Computed properties of WHfO4 (P21/c)

WHfO4 was derived from WTiO4 (P21/c; itself made from TiO2 by substitution) by replacing Ti by Hf.

Quantum ESPRESSO relaxed the cell in PBEsol, with GBRV 1.5 ultrasoft PBEsol pseudopotentials, cutoffs of 50 Ry for the orbitals and 400 Ry for the density, and Gaussian smearing of 0.1 eV. A copy was also relaxed with the machine-learned potential PET-MAD-S 1.6.

Computing times, on virtual CPUs of a shared server
Method | k-points | One run
PBEsol (Quantum ESPRESSO) | 7×7×7 | 2 min on 16 CPUs
LAK (VASP) | 7×7×7 | not given
PET-MAD-S 1.6 | n/a | under 1 s on 1 CPU
One run is the wall time to compute the 12-atom cell from scratch, at fixed geometry with those k-points, plus any analysis of its bands, orbitals and charges, which differs between methods.

The density of states is a broadened average over interpolated bands, and can be 20% or more from the value at the Fermi level itself. A review of the runs doubts the density of states, as the average over energy may be far from the value at the Fermi level itself, and can even change the other way.

{"space_group": "P21/c (No. 14)", "abc_angstrom": [5.696, 4.842, 5.736], "angles": [90, 116.42, 90], "sites": [["O", "4e", 0.8437, 0.3003, 0.1411], ["O", "4e", 0.368, 0.214, 0.1632], ["Hf", "2a", 0, 0, 0], ["W", "2d", 0.5, 0, 0.5]]}

Formation energy (eV/atom): PBEsol gives −2.604
Volume per atom (Å³): PBEsol gives 11.81, PET-MAD-S 1.6 gives 11.91
Bulk modulus (GPa): PET-MAD-S 1.6 gives 257
Density of states within 0.4 eV of E_F (states/eV per atom): PBEsol gives 0.56

It has no band gap in PBEsol, and the states at the Fermi level are mainly W d.

At 0 K, PET-MAD-S 1.6 finds it unstable, with imaginary vibration at the zone centre (down to 74i cm⁻¹).